Relaxed structures from a DFT study of interstitial H in As2Se3 (C2/m)

They can include metastable forms and reference structures, such as a clean host or a free molecule. Learned potentials proposed many of the starting structures, and made any amorphous part.

A periodic cell (As40HSe60, charge -1), relaxed in r2SCAN+rVV10:
101
Lattice="-13.6814 0 -0.0324 -6.0329 9.333 -9.487 -6.0329 -9.333 -9.487" pbc="T T T"
Se -13.898 -0.004 -18.675
As -16.239 -0.011 -17.706
Se -18.69 -0.003 -16.261
Se -11.849 -1.864 -16.221
Se -11.836 1.87 -16.215
Se -15.446 -1.865 -15.864
Se -22.265 -0.009 -15.834
Se -15.442 1.852 -15.835
As -10.824 -3.734 -14.868
As -17.668 -1.866 -14.883
As -10.819 0.002 -14.864
As -17.675 1.86 -14.892
As -10.831 3.735 -14.85
As -20.933 -1.868 -13.658
As -20.941 1.875 -13.657
As -14.146 3.729 -13.665
As -14.118 -3.737 -13.63
As -14.115 0.003 -13.631
Se -9.5 -5.596 -12.684
Se -16.354 -3.725 -12.722
Se -9.479 -1.87 -12.671
Se -16.351 -0.007 -12.726
Se -9.499 1.861 -12.688
Se -16.384 3.734 -12.742
Se -9.536 5.605 -12.659
Se -13.127 -5.613 -12.26
Se -19.925 -3.741 -12.292
Se -13.104 -1.867 -12.265
Se -19.925 0 -12.293
Se -13.121 1.878 -12.262
Se -19.955 3.726 -12.28
Se -13.115 5.598 -12.308
As -15.677 5.712 -10.969
As -15.58 -1.872 -10.862
As -8.73 -7.494 -10.838
As -15.525 -5.635 -10.769
As -8.683 -3.74 -10.822
As -8.683 0 -10.818
As -15.53 1.899 -10.771
As -8.731 3.757 -10.84
As -8.724 7.467 -10.837
Se -11.066 -7.452 -9.849
Se -17.888 -5.595 -9.807
Se -11.02 -3.716 -9.831
Se -17.886 -1.868 -9.816
Se -11.022 -0.017 -9.83
Se -17.887 1.858 -9.809
Se -11.067 3.72 -9.847
Se -17.942 5.577 -9.803
Se -11.086 7.466 -9.835
Se -14.741 7.467 -9.266
Se -14.685 -7.423 -9.182
Se -7.84 -5.615 -9.189
Se -14.673 -3.734 -9.24
Se -7.776 -1.865 -9.228
Se -14.678 0.002 -9.232
Se -7.842 1.881 -9.192
Se -14.688 3.693 -9.185
Se -7.867 5.602 -9.189
As -16.998 -7.473 -8.232
As -10.161 -5.613 -8.224
As -17.003 -3.721 -8.179
As -10.114 -1.867 -8.216
As -17 -0.003 -8.181
As -10.163 1.885 -8.224
As -16.996 3.748 -8.229
As -10.207 5.617 -8.22
As -17.041 7.471 -8.222
Se -12.638 -5.588 -6.755
Se -5.855 -3.76 -6.791
H -14.761 -1.874 -6.838
Se -12.501 -1.868 -6.83
Se -5.863 0.032 -6.791
Se -12.643 1.858 -6.759
Se -12.66 5.608 -6.776
Se -5.813 3.734 -6.731
Se -16.237 5.607 -6.351
Se -16.245 -5.593 -6.304
Se -9.353 -3.753 -6.339
Se -16.15 -1.868 -6.286
Se -9.359 0.019 -6.333
Se -16.253 1.861 -6.301
Se -9.414 3.75 -6.344
As -11.579 -3.755 -5.397
As -11.586 0.023 -5.398
As -4.809 1.869 -5.37
As -11.65 3.742 -5.408
As -5.425 -1.864 -5.25
As -7.787 -1.866 -4.324
As -14.97 -3.724 -4.18
As -14.972 -0.009 -4.18
As -8.121 1.869 -4.183
As -14.909 3.723 -4.168
Se -10.357 1.863 -3.256
Se -3.504 -0.004 -3.169
Se -10.505 -1.868 -3.048
Se -13.974 -1.866 -2.79
Se -7.086 0.001 -2.822
Se -13.923 1.873 -2.793
As -9.646 -0.112 -1.482
Se -11.913 0.025 -0.313

A periodic cell (As20HSe30, charge +1), relaxed in HSE06:
51
Lattice="-0.8078 0 9.4708 6.8407 -9.333 0.0162 6.8407 9.333 0.0162" pbc="T T T"
Se 5.069 5.646 0.25
Se 4.925 -5.601 0.32
Se 4.95 -1.916 0.316
Se 11.842 0.067 0.336
Se 5.019 1.86 0.273
As 9.605 -3.662 1.249
As 2.749 1.82 1.257
As 9.471 3.72 1.306
As 2.689 -1.925 1.358
As 9.577 0.055 1.419
Se 7.132 -7.428 2.797
Se 7.202 -3.787 2.78
Se 7.132 -0.033 2.788
Se 7.039 3.707 2.785
Se 7.078 7.482 2.762
Se 3.375 -3.726 3.136
Se 10.359 -1.818 3.206
Se 3.455 -0.027 3.166
Se 10.274 1.889 3.201
Se 3.54 3.759 3.403
As 8.155 -1.876 4.118
As 1.245 -0.005 4.079
As 8.063 1.867 4.122
As 8.008 5.589 4.093
As 8.05 -5.61 4.184
As 4.542 2.254 5.094
As 4.8 -5.635 5.448
As 4.822 -2.013 5.426
As 4.801 5.771 5.416
As 11.693 0.058 5.473
Se 2.592 -1.872 6.293
Se 9.452 0.005 6.298
Se 2.532 1.911 6.311
Se 9.393 3.729 6.263
Se 9.434 -3.67 6.355
Se 5.949 -0.208 6.643
Se 5.748 3.838 6.566
Se 5.77 -7.432 6.827
Se 5.764 -3.808 6.801
Se 5.789 7.561 6.846
H 5.972 -0.839 7.97
As 3.317 0.008 8.135
As 3.277 -3.742 8.19
As 10.233 -1.806 8.185
As 10.128 1.872 8.216
As 3.37 3.786 8.156
Se 1.076 0.081 9.138
Se 7.944 -5.557 9.185
Se 7.837 1.829 9.21
Se 7.83 5.592 9.198
Se 7.923 -1.915 9.275

A periodic cell (As20HSe30, net moment 1 μB), relaxed in HSE06:
51
Lattice="-0.8078 0 9.4708 6.8407 -9.333 0.0162 6.8407 9.333 0.0162" pbc="T T T"
Se 5.03 -5.601 0.217
Se 5.03 -1.862 0.217
Se 11.858 0.019 0.244
Se 5.016 1.851 0.229
Se 4.981 5.601 0.243
As 2.754 1.844 1.248
As 2.745 -1.875 1.297
As 9.595 0.026 1.264
As 9.586 3.745 1.314
As 9.589 -3.731 1.351
Se 7.142 -7.449 2.741
Se 7.128 -3.733 2.749
Se 7.144 -0.017 2.74
Se 7.179 3.728 2.689
Se 7.178 7.471 2.688
Se 3.534 -3.733 3.136
Se 10.341 -1.898 3.237
Se 3.494 -0.018 3.217
Se 10.336 1.884 3.233
Se 3.501 3.763 3.217
As 1.268 0.005 4.049
As 8.156 5.6 4.044
As 8.102 -5.598 4.086
As 8.101 -1.868 4.087
As 8.11 1.861 4.066
H 5.805 5.599 4.244
As 11.577 0.005 5.35
As 4.738 1.861 5.334
As 4.675 5.599 5.3
As 4.736 -5.612 5.377
As 4.736 -1.853 5.377
Se 2.534 1.884 6.243
Se 2.524 -1.874 6.267
Se 9.374 -0.016 6.26
Se 9.365 3.743 6.282
Se 8.966 -3.734 6.571
Se 5.713 3.784 6.603
Se 5.711 7.413 6.603
Se 5.719 -7.482 6.717
Se 5.679 -3.733 6.744
Se 5.72 0.016 6.717
As 3.292 -3.734 8.103
As 10.075 -1.944 8.081
As 3.236 3.808 8.066
As 3.368 0.012 8.177
As 10.21 1.853 8.193
Se 7.874 -5.63 9.239
Se 7.873 -1.838 9.24
Se 1.046 0.012 9.213
Se 7.887 1.851 9.231
Se 7.854 5.598 9.233

A periodic cell (As20HSe30, charge -1), relaxed in HSE06:
51
Lattice="-0.8078 0 9.4708 6.8407 -9.333 0.0162 6.8407 9.333 0.0162" pbc="T T T"
Se 5.061 -1.865 0.144
Se 4.974 5.604 0.245
Se 5.037 -5.676 0.296
Se 11.813 -0.003 0.263
Se 5.033 1.943 0.295
As 2.823 -1.865 1.246
As 2.782 1.886 1.241
As 9.56 -3.701 1.319
As 9.558 -0.028 1.314
As 9.627 3.718 1.257
Se 6.995 -3.766 2.697
H 11.784 -1.871 2.727
Se 6.989 0.036 2.698
Se 7.286 7.464 2.696
Se 7.113 -7.49 2.786
Se 7.114 3.757 2.785
Se 3.571 -3.757 3.162
Se 10.353 -1.868 3.163
Se 3.568 0.021 3.167
Se 3.432 3.771 3.239
Se 10.271 1.825 3.259
As 8.043 -5.596 4.074
As 1.355 0.015 4.059
As 8.04 1.864 4.074
As 8.2 5.583 4.075
As 7.364 -1.865 4.193
As 5.029 -1.868 5.114
As 4.739 -5.615 5.315
As 4.735 1.879 5.314
As 11.515 -0.004 5.398
As 4.677 5.6 5.384
Se 2.521 1.858 6.217
Se 9.366 3.742 6.233
Se 9.326 -3.724 6.33
Se 9.326 -0.01 6.332
Se 2.307 -1.869 6.487
Se 5.753 -3.718 6.592
Se 5.748 -0.017 6.593
Se 5.724 -7.461 6.683
Se 5.723 3.724 6.685
Se 5.647 7.465 6.729
As 3.261 -3.608 7.966
As 3.257 -0.128 7.967
As 10.092 -1.868 8.071
As 10.209 1.884 8.225
As 3.366 3.714 8.21
Se 7.895 -5.639 9.2
Se 7.829 -1.869 9.212
Se 1.066 0.01 9.217
Se 7.897 1.902 9.198
Se 7.909 5.586 9.232

A periodic cell (As20HSe30, charge -1), relaxed in HSE06:
51
Lattice="-0.8078 0 9.4708 6.8407 -9.333 0.0162 6.8407 9.333 0.0162" pbc="T T T"
Se 5.026 -5.566 0.181
Se 5.026 -1.898 0.18
Se 4.976 5.602 0.196
Se 11.884 0.082 0.3
Se 5.042 1.787 0.285
As 9.581 -3.731 1.297
As 2.733 -1.887 1.285
As 9.619 0.023 1.28
As 2.779 1.846 1.264
As 9.575 3.756 1.302
Se 7.204 3.717 2.674
Se 7.203 7.482 2.673
Se 7.149 -7.426 2.785
Se 7.16 -3.734 2.784
Se 7.15 -0.04 2.784
Se 3.567 -3.733 3.094
Se 10.4 -1.876 3.209
Se 3.492 -0.025 3.243
Se 3.56 3.741 3.19
Se 10.335 1.89 3.258
As 8.19 5.6 4.027
As 8.175 -5.59 4.102
As 8.174 -1.876 4.102
As 1.267 0.007 4.065
As 8.11 1.86 4.081
H 6.032 5.601 4.306
As 4.725 5.599 5.135
As 4.72 1.878 5.335
As 4.671 -5.624 5.374
As 4.669 -1.842 5.374
As 11.559 -0.013 5.351
Se 2.509 1.888 6.237
Se 2.464 -1.86 6.263
Se 9.348 -0.02 6.254
Se 9.306 3.728 6.277
Se 8.936 -3.734 6.63
Se 5.664 3.795 6.593
Se 5.659 7.403 6.594
Se 5.701 -7.473 6.711
Se 5.702 0.006 6.71
Se 5.575 -3.732 6.756
As 3.262 -3.734 8.05
As 10.043 -1.995 8.008
As 3.205 3.861 7.992
As 3.386 0.024 8.229
As 10.228 1.842 8.245
Se 1.045 0.021 9.221
Se 7.886 1.842 9.239
Se 7.861 -5.649 9.287
Se 7.859 -1.82 9.288
Se 7.794 5.599 9.273

A periodic cell (As20HSe30, charge +1), relaxed in DD-RSH-CAM:
51
Lattice="-0.8078 0 9.4708 6.8407 -9.333 0.0162 6.8407 9.333 0.0162" pbc="T T T"
Se 4.94 -5.6 0.317
Se 4.957 -1.907 0.308
Se 11.857 0.063 0.329
Se 5.024 1.864 0.275
Se 5.075 5.639 0.257
As 9.6 -3.662 1.258
As 2.741 1.83 1.266
As 9.475 3.727 1.314
As 2.677 -1.917 1.357
As 9.571 0.047 1.414
Se 7.146 -7.427 2.79
Se 7.214 -3.778 2.778
Se 7.139 -0.032 2.788
Se 7.054 3.703 2.783
Se 7.082 7.482 2.756
Se 3.392 -3.73 3.148
Se 10.373 -1.828 3.212
Se 3.467 -0.02 3.172
Se 10.29 1.893 3.206
Se 3.552 3.754 3.392
As 8.165 -1.868 4.133
As 1.252 -0.009 4.09
As 8.076 1.865 4.137
As 8.018 5.591 4.1
As 8.062 -5.606 4.188
As 4.533 2.239 5.094
As 4.791 -5.634 5.43
As 4.811 -2.003 5.406
As 4.795 5.758 5.406
As 11.686 0.052 5.455
Se 9.42 -3.672 6.342
Se 2.579 -1.875 6.285
Se 9.443 0.004 6.294
Se 2.515 1.908 6.306
Se 9.38 3.731 6.263
Se 5.74 3.823 6.574
Se 5.936 -0.204 6.652
Se 5.759 -7.434 6.821
Se 5.748 -3.801 6.794
Se 5.787 7.558 6.841
H 5.97 -0.829 7.967
As 3.314 0.011 8.141
As 3.281 -3.742 8.191
As 10.24 -1.815 8.185
As 10.134 1.874 8.215
As 3.375 3.787 8.155
Se 7.934 -5.554 9.196
Se 1.059 0.069 9.151
Se 7.83 1.829 9.216
Se 7.821 5.599 9.203
Se 7.911 -1.908 9.274

A periodic cell (As20HSe30, net moment 1 μB), relaxed in DD-RSH-CAM:
51
Lattice="-0.8078 0 9.4708 6.8407 -9.333 0.0162 6.8407 9.333 0.0162" pbc="T T T"
Se 5.043 -5.603 0.212
Se 5.043 -1.861 0.212
Se 11.869 0.009 0.231
Se 5.026 1.86 0.216
Se 4.989 5.602 0.231
As 9.578 -3.732 1.348
As 2.743 -1.871 1.299
As 9.591 0.021 1.268
As 2.749 1.849 1.252
As 9.584 3.741 1.315
Se 7.157 -7.449 2.745
Se 7.158 -0.018 2.744
Se 7.192 3.727 2.689
Se 7.192 7.472 2.688
Se 7.139 -3.733 2.763
Se 3.546 -3.733 3.147
Se 10.366 -1.896 3.247
Se 3.52 -0.015 3.22
Se 10.361 1.881 3.236
Se 3.525 3.76 3.226
As 8.12 -5.598 4.108
As 8.12 -1.869 4.109
As 1.286 0.008 4.062
As 8.128 1.858 4.079
As 8.16 5.6 4.062
H 5.814 5.6 4.271
As 11.56 0.005 5.34
As 4.721 1.861 5.324
As 4.657 5.599 5.276
As 4.72 -5.613 5.361
As 4.72 -1.852 5.361
Se 2.507 1.878 6.238
Se 2.502 -1.872 6.262
Se 9.346 -0.01 6.255
Se 9.342 3.741 6.277
Se 8.948 -3.734 6.555
Se 5.696 3.786 6.605
Se 5.694 7.412 6.605
Se 5.706 -7.479 6.716
Se 5.668 -3.733 6.736
Se 5.707 0.013 6.716
As 3.304 -3.734 8.101
As 10.085 -1.941 8.072
As 3.246 3.806 8.057
As 3.367 0.01 8.167
As 10.209 1.855 8.183
Se 7.864 -5.627 9.244
Se 7.863 -1.841 9.245
Se 1.033 0.016 9.219
Se 7.873 1.847 9.238
Se 7.851 5.599 9.24

A periodic cell (As20HSe30, charge -1), relaxed in DD-RSH-CAM:
51
Lattice="-0.8078 0 9.4708 6.8407 -9.333 0.0162 6.8407 9.333 0.0162" pbc="T T T"
Se 5.055 -1.865 0.142
Se 4.993 5.609 0.247
Se 5.041 -5.666 0.286
Se 11.832 -0.009 0.265
Se 5.039 1.934 0.287
As 2.775 1.881 1.243
As 9.56 -3.701 1.319
As 2.809 -1.866 1.261
As 9.558 -0.028 1.316
As 9.619 3.721 1.259
Se 7.003 -3.762 2.686
H 11.777 -1.87 2.744
Se 6.995 0.031 2.688
Se 7.275 7.465 2.704
Se 7.123 -7.486 2.78
Se 7.125 3.752 2.779
Se 3.585 -3.756 3.169
Se 10.365 -1.868 3.183
Se 3.581 0.021 3.174
Se 10.28 1.826 3.25
Se 3.439 3.771 3.231
As 8.049 -5.596 4.09
As 1.361 0.013 4.072
As 8.047 1.863 4.089
As 8.206 5.587 4.088
As 7.366 -1.865 4.203
As 5 -1.867 5.101
As 4.739 -5.619 5.301
As 4.734 1.883 5.301
As 11.504 -0.005 5.385
As 4.667 5.601 5.371
Se 2.518 1.853 6.219
Se 9.364 3.747 6.235
Se 9.316 -3.729 6.333
Se 9.316 -0.005 6.334
Se 2.308 -1.869 6.472
Se 5.738 -3.714 6.59
Se 5.733 -0.02 6.59
Se 5.714 -7.46 6.689
Se 5.713 3.723 6.691
Se 5.644 7.466 6.723
As 3.267 -3.614 7.97
As 3.263 -0.121 7.971
As 10.113 -1.869 8.079
As 10.212 1.874 8.21
As 3.369 3.724 8.195
Se 7.888 -5.633 9.203
Se 7.838 -1.868 9.21
Se 1.058 0 9.219
Se 7.89 1.895 9.2
Se 7.903 5.595 9.234

A periodic cell (As20HSe30, charge -1), relaxed in DD-RSH-CAM:
51
Lattice="-0.8078 0 9.4708 6.8407 -9.333 0.0162 6.8407 9.333 0.0162" pbc="T T T"
Se 5.036 -5.566 0.171
Se 5.036 -1.898 0.17
Se 4.981 5.602 0.186
Se 11.891 0.076 0.287
Se 5.049 1.792 0.273
As 9.57 -3.731 1.301
As 2.724 -1.886 1.289
As 9.613 0.022 1.284
As 2.773 1.848 1.269
As 9.566 3.755 1.307
Se 7.222 3.713 2.68
Se 7.221 7.486 2.679
Se 7.165 -7.427 2.788
Se 7.173 -3.734 2.785
Se 7.165 -0.04 2.787
Se 3.583 -3.734 3.11
Se 10.419 -1.878 3.216
Se 3.518 -0.019 3.247
Se 3.579 3.743 3.197
Se 10.36 1.884 3.261
As 8.188 -5.59 4.121
As 8.186 -1.876 4.12
As 1.288 0.01 4.085
As 8.131 1.857 4.101
As 8.199 5.6 4.052
H 6.031 5.602 4.301
As 4.709 5.599 5.127
As 11.542 -0.013 5.333
As 4.703 1.878 5.316
As 4.654 -5.627 5.352
As 4.652 -1.839 5.351
Se 9.327 -0.019 6.246
Se 2.488 1.887 6.229
Se 2.443 -1.857 6.257
Se 9.286 3.725 6.27
Se 8.919 -3.734 6.622
Se 5.65 3.794 6.594
Se 5.645 7.404 6.596
Se 5.687 -7.471 6.708
Se 5.559 -3.732 6.749
Se 5.688 0.005 6.707
As 3.274 -3.734 8.046
As 10.052 -1.993 8.005
As 3.214 3.859 7.989
As 3.394 0.021 8.219
As 10.235 1.845 8.235
Se 1.036 0.018 9.23
Se 7.877 1.845 9.248
Se 7.854 -5.648 9.292
Se 7.851 -1.82 9.293
Se 7.784 5.599 9.287

A periodic cell (As20HSe30, atomic moments summing to 0.7 μB), relaxed in r2SCAN+rVV10:
51
Lattice="-0.8078 0 9.4708 6.8407 -9.333 0.0162 6.8407 9.333 0.0162" pbc="T T T"
Se 5.056 -5.599 0.233
Se 5.056 -1.865 0.233
Se 5.037 1.863 0.239
Se 11.879 0.006 0.253
Se 4.999 5.601 0.252
As 2.734 1.849 1.248
As 9.566 -3.732 1.346
As 2.726 -1.873 1.293
As 9.575 0.021 1.264
As 9.567 3.742 1.309
Se 7.129 -7.447 2.736
Se 7.113 -3.733 2.748
Se 7.131 -0.019 2.735
Se 7.168 3.724 2.676
Se 7.167 7.474 2.676
Se 3.538 -3.733 3.142
Se 10.355 -1.896 3.245
Se 3.51 -0.015 3.215
Se 10.352 1.88 3.231
Se 3.514 3.761 3.225
As 8.099 -5.596 4.111
As 8.098 -1.871 4.11
As 1.268 0.008 4.061
As 8.109 1.858 4.078
As 8.145 5.6 4.06
H 5.84 5.6 4.257
As 11.581 0.003 5.342
As 4.742 1.863 5.326
As 4.675 5.599 5.273
As 4.736 -5.613 5.358
As 4.735 -1.853 5.358
Se 2.52 1.876 6.242
Se 2.511 -1.87 6.267
Se 9.359 -0.008 6.259
Se 9.352 3.738 6.282
Se 8.957 -3.734 6.557
Se 5.718 3.785 6.625
Se 5.716 7.413 6.625
Se 5.738 -7.477 6.724
Se 5.739 0.012 6.724
Se 5.689 -3.733 6.751
As 3.314 -3.734 8.105
As 10.093 -1.94 8.076
As 3.254 3.805 8.061
As 3.388 0.01 8.173
As 10.23 1.855 8.189
Se 7.847 -5.628 9.226
Se 7.846 -1.84 9.226
Se 1.023 0.014 9.195
Se 7.863 1.85 9.213
Se 7.832 5.599 9.217
